Relaxed structures: HfTi4N5

In HfTi4N5, one N atom in 20 (site 2 of 3) was replaced by C, O or P. All runs used one cell of 40 atoms, in which the atoms and the lattice relaxed.

C substituting for N (site 2 of 3) in HfTi4N5 (R-3m), 1 in 20, relaxed in r2SCAN:
{"group": "R3m", "cell": {"a": 6.098, "c": 37.136}, "sites": [["C", "3a", 0, 0, 0.1016], ["Hf", "3a", 0, 0, 0.9999], ["Hf", "9b", 0.0005, 0.5003, 0.9998], ["N", "3a", 0, 0, 0.2973], ["N", "3a", 0, 0, 0.5005], ["N", "3a", 0, 0, 0.702], ["N", "3a", 0, 0, 0.8985], ["N", "9b", 0.0002, 0.5001, 0.2974], ["N", "9b", 0.0014, 0.5007, 0.5003], ["N", "9b", 0.1667, 0.3334, 0.4349], ["N", "9b", 0.1667, 0.3334, 0.2317], ["N", "9b", 0.1671, 0.3342, 0.0357], ["Ti", "3a", 0, 0, 0.1996], ["Ti", "3a", 0, 0, 0.4027], ["Ti", "3a", 0, 0, 0.5973], ["Ti", "3a", 0, 0, 0.8006], ["Ti", "9b", 0.0036, 0.5018, 0.8005], ["Ti", "9b", 0.1668, 0.3337, 0.533], ["Ti", "9b", 0.1669, 0.3338, 0.9306], ["Ti", "9b", 0.1687, 0.3373, 0.7362]]}

C substituting for N (site 2 of 3) in HfTi4N5 (R-3m), 1 in 20, relaxed in PBEsol:
{"group": "R3m", "cell": {"a": 6.055, "c": 36.91}, "sites": [["C", "3a", 0, 0, 0.1017], ["Hf", "3a", 0, 0, 0.9999], ["Hf", "9b", 0.0004, 0.5002, 0.9998], ["N", "3a", 0, 0, 0.2969], ["N", "3a", 0, 0, 0.5004], ["N", "3a", 0, 0, 0.7025], ["N", "3a", 0, 0, 0.8985], ["N", "9b", 0, 0.5, 0.1017], ["N", "9b", 0.0001, 0.5, 0.297], ["N", "9b", 0.0011, 0.5006, 0.5002], ["N", "9b", 0.1667, 0.3334, 0.2317], ["N", "9b", 0.1671, 0.3341, 0.0361], ["Ti", "3a", 0, 0, 0.1995], ["Ti", "3a", 0, 0, 0.4027], ["Ti", "3a", 0, 0, 0.5973], ["Ti", "3a", 0, 0, 0.8006], ["Ti", "9b", 0.0024, 0.5012, 0.8007], ["Ti", "9b", 0.1668, 0.3336, 0.9306], ["Ti", "9b", 0.1669, 0.3338, 0.5329], ["Ti", "9b", 0.168, 0.336, 0.7361]]}

O substituting for N (site 2 of 3) in HfTi4N5 (R-3m), 1 in 20, relaxed in r2SCAN:
{"group": "R3m", "cell": {"a": 6.094, "c": 37.111}, "sites": [["Hf", "3a", 0, 0, 0.0001], ["Hf", "9b", 0.167, 0.3341, 0.3333], ["N", "3a", 0, 0, 0.2973], ["N", "3a", 0, 0, 0.5005], ["N", "3a", 0, 0, 0.7021], ["N", "3a", 0, 0, 0.8984], ["N", "9b", 0.0004, 0.5002, 0.8984], ["N", "9b", 0.0005, 0.5003, 0.1017], ["N", "9b", 0.0011, 0.5006, 0.7029], ["N", "9b", 0.167, 0.334, 0.6307], ["N", "9b", 0.1675, 0.3351, 0.833], ["O", "3a", 0, 0, 0.1014], ["Ti", "3a", 0, 0, 0.1997], ["Ti", "3a", 0, 0, 0.4029], ["Ti", "3a", 0, 0, 0.5972], ["Ti", "3a", 0, 0, 0.8004], ["Ti", "9b", 0.0009, 0.5004, 0.5972], ["Ti", "9b", 0.0162, 0.5081, 0.4018], ["Ti", "9b", 0.1668, 0.3335, 0.5327], ["Ti", "9b", 0.1735, 0.347, 0.1349]]}

O substituting for N (site 2 of 3) in HfTi4N5 (R-3m), 1 in 20, relaxed in PBEsol:
{"group": "R3m", "cell": {"a": 6.052, "c": 36.881}, "sites": [["Hf", "3a", 0, 0, 0.0001], ["Hf", "9b", 0.1669, 0.3338, "1/3"], ["N", "3a", 0, 0, 0.2969], ["N", "3a", 0, 0, 0.5005], ["N", "3a", 0, 0, 0.7024], ["N", "3a", 0, 0, 0.8983], ["N", "9b", 0.0003, 0.5001, 0.1018], ["N", "9b", 0.0003, 0.5002, 0.8983], ["N", "9b", 0.0013, 0.5007, 0.7033], ["N", "9b", 0.1669, 0.3337, 0.6303], ["N", "9b", 0.1676, 0.3351, 0.833], ["O", "3a", 0, 0, 0.1016], ["Ti", "3a", 0, 0, 0.1995], ["Ti", "3a", 0, 0, 0.4028], ["Ti", "3a", 0, 0, 0.5972], ["Ti", "3a", 0, 0, 0.8005], ["Ti", "9b", 0.0007, 0.5004, 0.5972], ["Ti", "9b", 0.0148, 0.5074, 0.4018], ["Ti", "9b", 0.1667, 0.3334, 0.5326], ["Ti", "9b", 0.1732, 0.3464, 0.1349]]}

P substituting for N (site 2 of 3) in HfTi4N5 (R-3m), 1 in 20, relaxed in r2SCAN:
{"group": "R3m", "cell": {"a": 6.155, "c": 37.425}, "sites": [["Hf", "3a", 0, 0, 0], ["Hf", "9b", 0.1669, 0.3338, 0.3321], ["N", "3a", 0, 0, 0.2971], ["N", "3a", 0, 0, 0.503], ["N", "3a", 0, 0, 0.6987], ["N", "3a", 0, 0, 0.8991], ["N", "9b", 0.0014, 0.5007, 0.899], ["N", "9b", 0.0014, 0.5007, 0.1019], ["N", "9b", 0.0034, 0.5017, 0.5012], ["N", "9b", 0.168, 0.3359, 0.6305], ["N", "9b", 0.1689, 0.3379, 0.0344], ["P", "3a", 0, 0, 0.1008], ["Ti", "3a", 0, 0, 0.2003], ["Ti", "3a", 0, 0, 0.4022], ["Ti", "3a", 0, 0, 0.5971], ["Ti", "3a", 0, 0, 0.8009], ["Ti", "9b", 0.0002, 0.5001, 0.5971], ["Ti", "9b", 0.0314, 0.5157, 0.4004], ["Ti", "9b", 0.1667, 0.3335, 0.5339], ["Ti", "9b", 0.1777, 0.3554, 0.1365]]}

P substituting for N (site 2 of 3) in HfTi4N5 (R-3m), 1 in 20, relaxed in PBEsol:
{"group": "R3m", "cell": {"a": 6.109, "c": 37.188}, "sites": [["Hf", "3a", 0, 0, 0.0002], ["Hf", "9b", 0.0002, 0.5001, 0.0012], ["N", "3a", 0, 0, 0.1011], ["N", "3a", 0, 0, 0.3007], ["N", "3a", 0, 0, 0.4968], ["N", "3a", 0, 0, 0.7034], ["N", "9b", 0.0021, 0.501, 0.7033], ["N", "9b", 0.0036, 0.5018, 0.2983], ["N", "9b", 0.1671, 0.3341, 0.2315], ["N", "9b", 0.1675, 0.3349, 0.4344], ["N", "9b", 0.1682, 0.3364, 0.8323], ["P", "3a", 0, 0, 0.8988], ["Ti", "3a", 0, 0, 0.1991], ["Ti", "3a", 0, 0, 0.4028], ["Ti", "3a", 0, 0, 0.5977], ["Ti", "3a", 0, 0, 0.7999], ["Ti", "9b", 0.0236, 0.5118, 0.1966], ["Ti", "9b", 0.1668, 0.3335, 0.7361], ["Ti", "9b", 0.1668, 0.3336, 0.1329], ["Ti", "9b", 0.181, 0.3619, 0.9332]]}
